Crystal record: MoWN2 (Amm2)

MoWN2 was derived from TaWN2 (Amm2; itself made from WN by substitution) by replacing Ta by Mo.

Method
PBEsol: plane-wave DFT (GPAW), gave the structure
PET-OMat-S: machine-learned potential, relaxed for itself

Computing times, on virtual CPUs of a shared server
Method | k-points | One run
PBEsol (GPAW) | 13×8×8 | 3.1 min on 8 CPUs
PET-OMat-S | n/a | 1 s on 1 CPU
One run is the wall time to compute the 8-atom cell from scratch, at fixed geometry with those k-points, plus any analysis of its bands, orbitals and charges, which differs between methods.

The density of states is a broadened average over interpolated bands, and can be 20% or more from the value at the Fermi level itself.

Properties
Method | Formation energy (eV/atom) | Volume per atom (Å³) | Bulk modulus (GPa) | Density of states at E_F (states/eV per atom)
PBEsol | −0.424 | 9.98 | n/a | 0.53
PET-OMat-S | −0.313 | 10.26 | 358 | n/a

It has no band gap in PBEsol, and the states at the Fermi level are mainly Mo d and W d. Local-orbital PBEsol in the program SIESTA disagrees on the formation energy, giving −0.630 eV/atom.

Stability
At 0 K, PET-OMat-S finds no imaginary vibration in a supercell of 16 atoms.

Structure
data_MoWN2
_symmetry_space_group_name_H-M 'Amm2'
_symmetry_Int_Tables_number 38
_cell_length_a 2.847
_cell_length_b 5.703
_cell_length_c 9.84
_cell_angle_alpha 90
_cell_angle_beta 90
_cell_angle_gamma 90
loop_
_atom_site_label
_atom_site_fract_x
_atom_site_fract_y
_atom_site_fract_z
N1 0.5 0.2619 0.3333
N2 0 0.2456 0.0838
Mo1 0 0 0.2521
Mo2 0.5 0 0.4968
W1 0 0 0.7488
W2 0.5 0 0.0015